Cubic Y6Al2O from first principles

The starting structure is a calculated one from the Alexandria database (agm005776527).

How was it computed?
Our DFT code relaxed the cell in r2SCAN, with our DFT code's soft PAW datasets, plane waves to 500 eV, Gaussian smearing of 0.1 eV. A copy was also relaxed with PBEsol (our DFT code).

Computing times, on virtual CPUs of a shared AMD EPYC server
Method | k-points | One run
r2SCAN (our DFT code) | 6×6×6 | 24 s on 1 CPU
PBEsol (our DFT code) | 6×6×6 | 22 s on 1 CPU
MS-B86bl (VASP) | 6×6×6 | not given
LAK (VASP) | 6×6×6 | not given
HSE06 (our DFT code) | 6×6×6 | 37 s on 6 CPUs
One run is the wall time to compute the 9-atom cell from scratch, at fixed geometry with those k-points, plus any analysis of its bands, orbitals and charges, which differs between methods.

The resistivity is only the part that phonons cause in a perfect, ordered crystal, by the Boltzmann equation with harmonic phonons and no thermal expansion. In tests, half of 74 compounds measured 1.1 to 2 times r2SCAN's value, or 1.2 to 2.1 times PBEsol's, in part from their defects. A quarter measured more, carbides often several times as much, and a few about a third less than was computed. Oxides are less sure: in IrO₂, both functionals give only about a quarter of a clean crystal's value.

Where are the atoms?
data_Y6Al2O
_symmetry_space_group_name_H-M 'Fm-3m'
_symmetry_Int_Tables_number 225
_cell_length_a 9.565
_cell_length_b 9.565
_cell_length_c 9.565
_cell_angle_alpha 90
_cell_angle_beta 90
_cell_angle_gamma 90
loop_
_atom_site_label
_atom_site_fract_x
_atom_site_fract_y
_atom_site_fract_z
O1 0 0 0
Al1 0.25 0.25 0.25
Y1 0 0 0.247

What is known of its stability?
At 0 K, r2SCAN finds no imaginary vibration in a supercell of 72 atoms, though the machine-learned potential SevenNet-l3i5 finds it unstable, with imaginary vibration at the zone centre (down to 75i cm⁻¹).

What does the calculation predict?
Property | Method and value
Formation energy (eV/atom) | r2SCAN gives −0.889, PBEsol gives −0.856
Volume per atom (Å³) | r2SCAN gives 24.31, PBEsol gives 23.47
Resistivity from phonons at 300 K (mean over directions), in μΩ cm | r2SCAN gives 63.5, PBEsol gives 40.9
Bulk modulus (GPa) | PBEsol gives 68

It has no band gap in r2SCAN, and the states at the Fermi level are mainly Y d. It has none in HSE06 either.